Crystal record: Ag2LiScCl6 (Fm-3m)

This crystal was built from Na2LiScCl6 (Fm-3m) by replacing Na by Ag.

How was it computed?
Structure relaxed by r2SCAN in the program VASP. Also run on that structure: the hybrid HSE06 (Quantum ESPRESSO). Relaxed separately: PBE (Quantum ESPRESSO).

Computing times, on virtual CPUs of a shared server
Method | k-points | One run
r2SCAN (VASP) | 4×4×4 | not given
r2SCAN (GPAW) | 4×4×4 | 5.8 min on 6 CPUs
PBE (Quantum ESPRESSO) | 4×4×4 | not given
MS2 (GPAW) | 4×4×4 | 2.5 min on 2 CPUs
HSE06 (Quantum ESPRESSO) | 2×2×2 | not given
One run is the wall time to compute the 10-atom cell from scratch, at fixed geometry with those k-points, plus any analysis of its bands, orbitals and charges, which differs between methods.

A machine-learned potential finds that this structure, once disturbed, distorts and gains at least 187 meV per atom.

Where are the atoms?
The crystal is cubic (Fm-3m). Its primitive cell in extended XYZ format, in Å:
10
Lattice="0 4.86 4.86 4.86 0 4.86 4.86 4.86 0" pbc="T T T"
Li 4.86 4.86 4.86
Ag 7.29 7.29 7.29
Ag 2.43 2.43 2.43
Cl 2.446 4.86 4.86
Cl 4.86 4.86 2.446
Cl 7.274 4.86 4.86
Cl 4.86 2.446 4.86
Cl 4.86 7.274 4.86
Cl 4.86 4.86 7.274
Sc 0 0 0

Li has 6 Cl at 2.41 Å; Sc has 6 Cl at 2.45 Å.

What does the calculation predict?
Property | Method and value
Band gap (eV) | r2SCAN gives 2.19, HSE06 gives 2.92, PBE gives 1.65
Formation energy (eV/atom) | r2SCAN gives −1.420, PBE gives −1.212
Volume per atom (Å³) | r2SCAN gives 22.96, PBE gives 23.86
Harmonic-mean electron mass (m_e) | r2SCAN gives 0.389, PBE gives 0.367
Harmonic-mean hole mass (m_e) | r2SCAN gives 1.37

In r2SCAN the gap is indirect; the valence edge is mainly Cl p; the conduction edge is mainly Ag s. LDA in the program VASP disagrees on the volume per atom, giving 20.93 Å³.

What is known of its stability?
At 0 K, local-orbital PBE in the program SIESTA finds it unstable, with imaginary vibration at the zone centre (down to 115i cm⁻¹).